Relaxed structures: Ag3Br2Cl2

In Ag3Br2Cl2, one Br atom in 10 was replaced by S or I. All runs used one cell of 35 atoms, in which the atoms and the lattice relaxed.

Ag3Br2Cl2 (P-1), relaxed in HSE12s:
{"group": "P-1", "cell": {"a": 4.167, "b": 6.618, "c": 6.826, "alpha": 101.2, "beta": 97.01, "gamma": 96.78}, "sites": [["Ag", "1a", 0, 0, 0], ["Ag", "2i", 0.2741, 0.4965, 0.7449], ["Br", "2i", 0.148, 0.2511, 0.3656], ["Cl", "2i", 0.3564, 0.7456, 0.1113]]}

Ag3Br2Cl2 (P-1), relaxed in HSE06:
{"group": "P-1", "cell": {"a": 4.215, "b": 6.624, "c": 6.841, "alpha": 101.4, "beta": 97.91, "gamma": 95.7}, "sites": [["Ag", "1a", 0, 0, 0], ["Ag", "2i", 0.2835, 0.5022, 0.7435], ["Br", "2i", 0.1498, 0.2514, 0.3669], ["Cl", "2i", 0.3607, 0.7459, 0.1101]]}

S substituting for Br in Ag3Br2Cl2 (P-1), 1 in 10, relaxed in r2SCAN:
35
Lattice="6.9781 6.285 0.1179 7.3724 -1.5404 6.686 5.6175 -5.2631 -6.5234" pbc="T T T"
Ag 5.689 -5.118 -6.36
Cl 9.948 -0.901 -5.568
Ag 7.824 -2.434 -4.84
S 5.821 -3.8 -4.225
Br 9.601 -4.354 -4.04
Br 3.959 -1.225 -2.442
Br 11.903 -1.405 -2.267
Br 7.984 -1.245 -2.248
Ag 5.76 -3.125 -1.794
Ag 13.759 -3.279 -1.501
Ag 9.685 -3.204 -1.538
Ag 8.641 3.293 -1.455
Cl 14.367 1.43 -0.665
Cl 10.339 1.534 -0.616
Cl 6.347 1.646 -0.622
Cl 11.372 -4.954 -0.55
Ag 4.01 -0.134 0.006
Ag 12.015 -0.253 0.122
Ag 15.935 -0.415 0.246
Ag 8.022 -0.248 0.169
Cl 5.611 -2.052 0.654
Cl 13.6 -2.089 0.884
Cl 9.65 -2.16 0.997
Cl 8.553 4.509 1.01
Ag 11.341 -3.862 1.821
Ag 6.223 2.74 1.785
Ag 10.259 2.702 1.798
Ag 14.279 2.582 1.916
Br 12.076 0.811 2.555
Br 8.03 0.857 2.555
Br 16.057 0.673 2.692
Br 10.325 3.772 4.297
Br 14.255 3.668 4.558
Ag 12.043 1.851 5.11
Cl 9.788 0.111 5.798

S substituting for Br in Ag3Br2Cl2 (P-1), 1 in 10, relaxed in PBEsol:
35
Lattice="7.0802 6.2137 0.0611 7.3646 -1.4512 6.4981 5.6505 -5.0919 -6.4138" pbc="T T T"
Ag 12.649 1.159 -6.153
Cl 10.363 -0.558 -5.583
Ag 7.568 -2.73 -4.711
Br 9.775 -4.088 -4.023
S 5.532 -3.876 -4.046
Br 3.97 -1.163 -2.423
Br 12.005 -1.261 -2.312
Br 7.995 -1.204 -2.346
Ag 5.764 -3.007 -1.745
Ag 9.771 -2.985 -1.583
Ag 13.871 -3.04 -1.549
Ag 8.785 3.354 -1.476
Cl 14.461 1.507 -0.699
Cl 10.42 1.565 -0.665
Cl 6.45 1.706 -0.696
Cl 11.405 -4.706 -0.625
Ag 4.069 -0.062 -0.026
Ag 8.099 -0.135 0.029
Ag 12.13 -0.15 0.063
Ag 16.004 -0.309 0.182
Cl 5.644 -1.927 0.606
Cl 13.7 -1.97 0.801
Cl 9.67 -2.011 0.87
Cl 8.715 4.516 0.901
Ag 11.28 -3.71 1.702
Ag 6.299 2.736 1.675
Ag 10.34 2.714 1.692
Ag 14.362 2.642 1.769
Br 8.12 0.948 2.422
Br 12.163 0.926 2.459
Br 16.098 0.79 2.568
Br 10.408 3.81 4.136
Br 14.4 3.751 4.305
Ag 12.152 1.988 4.941
Cl 9.914 0.302 5.662

I substituting for Br in Ag3Br2Cl2 (P-1), 1 in 10, relaxed in r2SCAN:
35
Lattice="7.1029 6.3362 0.1069 7.4315 -1.4808 6.6771 5.7026 -5.2735 -6.6079" pbc="T T T"
Cl 10.384 -0.717 -5.798
Ag 8.066 -2.328 -4.901
I 5.767 -4.244 -4.087
Br 9.836 -4.237 -4.124
Br 3.981 -1.186 -2.396
Br 8.05 -1.242 -2.358
Br 12.074 -1.388 -2.331
Ag 9.811 -3.154 -1.607
Ag 13.88 -3.241 -1.569
Ag 5.798 -2.996 -1.556
Ag 8.825 3.329 -1.591
Cl 11.491 -4.92 -0.686
Cl 6.453 1.683 -0.688
Cl 14.554 1.514 -0.628
Cl 10.494 1.585 -0.633
Ag 4.047 -0.06 0.041
Ag 12.135 -0.255 0.106
Ag 16.186 -0.338 0.127
Ag 8.109 -0.147 0.082
Cl 13.787 -2.08 0.85
Cl 9.73 -2.017 0.842
Cl 5.681 -1.902 0.82
Cl 8.734 4.491 0.843
Ag 11.377 -3.761 1.752
Ag 14.45 2.631 1.807
Ag 10.399 2.73 1.785
Ag 6.376 2.813 1.75
Br 8.163 0.936 2.531
Br 16.23 0.749 2.578
Br 12.2 0.855 2.55
Br 14.477 3.735 4.297
Br 10.425 3.845 4.281
Ag 12.204 1.951 5.052
Cl 9.846 0.276 5.93
Ag 7.441 -1.498 6.601

I substituting for Br in Ag3Br2Cl2 (P-1), 1 in 10, relaxed in PBEsol:
35
Lattice="7.0167 6.2224 0.1204 7.3483 -1.446 6.5761 5.632 -5.193 -6.5101" pbc="T T T"
Cl 10.247 -0.723 -5.697
Ag 7.929 -2.333 -4.824
Br 9.717 -4.166 -4.057
I 5.704 -4.169 -4.025
Br 3.932 -1.175 -2.358
Br 11.932 -1.37 -2.296
Br 7.957 -1.23 -2.322
Ag 9.714 -3.083 -1.579
Ag 13.73 -3.17 -1.537
Ag 5.752 -2.928 -1.531
Ag 8.737 3.284 -1.55
Cl 11.356 -4.831 -0.677
Cl 6.382 1.656 -0.671
Cl 14.393 1.481 -0.611
Cl 10.372 1.557 -0.616
Ag 3.999 -0.061 0.045
Ag 11.992 -0.252 0.108
Ag 15.997 -0.339 0.137
Ag 8.016 -0.143 0.086
Cl 9.611 -1.985 0.831
Cl 13.617 -2.048 0.841
Cl 5.609 -1.87 0.815
Cl 8.626 4.406 0.848
Ag 11.227 -3.714 1.727
Ag 6.283 2.75 1.727
Ag 14.261 2.563 1.787
Ag 10.261 2.666 1.766
Br 12.056 0.849 2.518
Br 8.065 0.931 2.502
Br 16.041 0.742 2.554
Br 14.304 3.658 4.244
Br 10.305 3.771 4.229
Ag 12.078 1.936 4.99
Cl 9.741 0.281 5.838
Ag 7.352 -1.465 6.502

I substituting for Br in Ag3Br2Cl2 (P-1), 1 in 10, relaxed in HSE12s:
35
Lattice="7.5502 6.6574 -0.0379 7.5619 -1.3295 6.6493 5.8241 -5.1221 -6.6901" pbc="T T T"
Cl 10.808 -0.374 -6.039
Ag 8.354 -2.027 -5.026
Br 10.127 -3.891 -4.253
I 5.945 -4.088 -4.157
Br 4.102 -1.164 -2.452
Br 8.264 -0.994 -2.474
Br 12.448 -1.058 -2.419
Ag 14.386 -2.788 -1.78
Ag 10.185 -2.815 -1.739
Ag 9.278 3.654 -1.746
Ag 5.963 -2.849 -1.647
Cl 15.083 2.015 -0.886
Cl 6.784 1.892 -0.809
Cl 11.805 -4.664 -0.715
Cl 10.93 1.932 -0.725
Ag 16.703 0.158 -0.102
Ag 4.168 0.055 -0.006
Ag 8.383 0.096 -0.049
Ag 12.561 0.118 -0.003
Cl 5.822 -1.77 0.698
Cl 9.976 -1.719 0.702
Cl 14.25 -1.639 0.695
Cl 9.144 4.913 0.701
Ag 11.516 -3.549 1.683
Ag 6.558 2.97 1.709
Ag 10.744 3.043 1.655
Ag 14.926 3.05 1.652
Br 16.849 1.306 2.324
Br 8.5 1.215 2.37
Br 12.696 1.257 2.424
Br 10.818 4.143 4.137
Br 15.011 4.184 4.177
Ag 12.702 2.349 4.908
Cl 10.131 0.56 5.899
Ag 15.107 5.304 6.569

I substituting for Br in Ag3Br2Cl2 (P-1), 1 in 10, relaxed in HSE06:
35
Lattice="7.6988 6.752 -0.0903 7.5899 -1.263 6.5995 5.8757 -5.0697 -6.7153" pbc="T T T"
Cl 10.975 -0.244 -6.102
Ag 8.392 -2.003 -5.055
Br 10.235 -3.802 -4.299
I 6.01 -4.026 -4.188
Br 4.139 -1.097 -2.477
Br 8.35 -0.923 -2.523
Br 12.581 -0.923 -2.512
Ag 14.556 -2.61 -1.87
Ag 10.316 -2.671 -1.806
Ag 9.487 3.827 -1.825
Ag 6.046 -2.758 -1.687
Cl 15.265 2.156 -0.952
Cl 11.855 -4.554 -0.786
Cl 6.84 1.951 -0.831
Cl 11.047 2.045 -0.792
Ag 16.892 0.322 -0.197
Ag 8.472 0.179 -0.092
Ag 12.7 0.252 -0.092
Ag 4.237 0.113 -0.037
Cl 10.087 -1.624 0.641
Cl 14.408 -1.487 0.588
Cl 9.308 5.005 0.623
Cl 5.882 -1.701 0.665
Ag 11.564 -3.486 1.632
Ag 10.845 3.123 1.595
Ag 15.067 3.161 1.566
Ag 6.611 3.001 1.671
Br 17.038 1.468 2.237
Br 8.597 1.304 2.334
Br 12.829 1.39 2.342
Br 10.942 4.269 4.056
Br 15.172 4.334 4.064
Ag 12.857 2.511 4.817
Cl 10.209 0.656 5.834
Ag 15.271 5.458 6.463
